HfTeF2 (R3m)

This crystal was modelled from HfSeH2 (R3m) by replacing Se by Te, then replacing H by F.

Method
Our DFT code relaxed the cell in HSE06, with our DFT code's soft PAW datasets, plane waves to 420 eV, Gaussian smearing of 0.02 eV. That geometry also served for RPA@r2SCAN (VASP). A copy was also relaxed with r2SCAN (our DFT code) and PBEsol+D3(BJ)+SOC (our DFT code).

Computing times, on virtual CPUs of a shared AMD EPYC server
Method | k-points | One run
HSE06 (our DFT code) | 10×10×10 | 38 s on 6 CPUs
r2SCAN (our DFT code) | 10×10×10 | 70 s on 1 CPU
PBEsol+D3(BJ)+SOC (our DFT code) | 10×10×10 | 71 s on 1 CPU
TPSS (VASP) | 10×10×10 | not given
RPA@r2SCAN (VASP) | n/a | not given
One run is the wall time to compute the 4-atom cell from scratch, at fixed geometry with those k-points, plus any analysis of its bands, orbitals and charges, which differs between methods. The RPA's time for a cell covers about twenty starts of its program, on the primitive cell and several k-meshes, which count as one run.

The RPA's numerical error is about 5 meV per atom in a crystal with a clear gap and 15 in one without, or at times three times that, so it doesn't resolve smaller differences.

Properties
Property | HSE06 | r2SCAN | PBEsol+D3(BJ)+SOC | RPA@r2SCAN
Band gap (eV) | 2.16 | 1.68 | 0.91 | n/a
Formation energy (eV/atom) | −2.511 | −2.625 | −2.398 | −2.500
Volume per atom (Å³) | 16.29 | 16.30 | 15.59 | n/a
Harmonic-mean electron mass (m_e) | n/a | n/a | 1.050 | n/a
Harmonic-mean hole mass (m_e) | n/a | 0.33 | 0.24 | n/a
Highest TO phonon at Γ (cm⁻¹) | 490 | 496 | 507 | n/a

In HSE06 the gap is indirect.

Stability
At 0 K, HSE06 finds no imaginary vibration at the zone centre.

Structure
{"space_group": "R3m (No. 160, hexagonal axes)", "abc_angstrom": [3.836, 3.836, 15.335], "angles": [90, 90, 120], "sites": [["F", "3a", 0, 0, 0.317], ["F", "3a", 0, 0, 0.6119], ["Te", "3a", 0, 0, 0.7949], ["Hf", "3a", 0, 0, 0.9967]]}